Fe3Ti2Si (P-3m1)

This crystal was built from FeSi (Pm-3m) by replacing 66.7% of the Si by Ti in an ordered pattern.

How was it computed?
VASP relaxed the cell in r2SCAN, with PBE PAW potentials (Si, Ti_sv, Fe), a 450 eV cutoff, Gaussian smearing of 0.1 eV. That geometry also served for the hybrid HSE06 (VASP). A copy was also relaxed with PBEsol (VASP).

Computing times, on virtual CPUs of a shared Intel Xeon server
Method | k-points | One run
r2SCAN (VASP) | 12×12×8 | not given
PBEsol (VASP) | 12×12×8 | not given
rSCAN (VASP) | 12×12×8 | not given
HSE06 (VASP) | 7×7×5 | not given
PBEsol+DMFT (w2dynamics) | 14×14×10 | 18 min on 8 CPUs
One run is the wall time to compute the 6-atom cell from scratch, at fixed geometry with those k-points, plus any analysis of its bands, orbitals and charges, which differs between methods. DMFT's k-points and times are for primitive cells, which can have fewer atoms, and one run covers its bands and all the iterations of its loop.

The properties listed below are for a state with no moment on Fe. The thermal expansion is from quasi-harmonic theory to first order, for the perfect crystal. Against 74 measured crystals, r2SCAN's mean coefficient was typically 10% off, and one time in ten 30% or more. PBEsol's was no worse, at 9% and 21%. The phonons were computed in supercells, with k-meshes of their own. The learned potential's expansion is only a rough guide: typically 10% off PBEsol's, and at times a third or more.

Where are the atoms?
Trigonal, P-3m1 (No. 164), with a = 4.038 Å, c = 4.990 Å
Ti 2d (1/3, 2/3, 0.182)
Si 1b (0, 0, 1/2)
Fe 1a (0, 0, 0), 2d (2/3, 1/3, 0.332)

What does the calculation predict?
Property | Method and value
Band gap (eV) | r2SCAN gives 0.77, HSE06 gives 1.56, PBEsol gives 0.42
Formation energy (eV/atom) | r2SCAN gives −0.423, PBEsol gives −0.685
Volume per atom (Å³) | r2SCAN gives 11.74, PBEsol gives 11.55
Mean linear thermal expansion coefficient at 300 K (10⁻⁶/K) | r2SCAN gives 6.49, PBEsol gives 6.91

In r2SCAN the gap is indirect; the valence edge is mainly Fe d and Fe p; the conduction edge is mainly Ti d and Fe d. Dynamical mean-field theory (PBEsol+DMFT in w2dynamics; U = 6.6 eV and J = 0.82 eV on Fe d; U = 3.7 eV and J = 0.57 eV on Ti d) describes the paramagnet at 600 K. Such results depend on U and J, and a gap is typically 0.6 eV off. The paramagnet is an insulator, whose states are 91% Ti and Fe d just below the gap and 90% just above. It has a gap of about 0.4 eV and no large unscreened d moment.

What is known of its stability?
At 0 K, r2SCAN finds no imaginary vibration at the zone centre. Its r2SCAN energy of mixing from FeSi and FeTi in the Pm-3m structure is −169 meV/atom.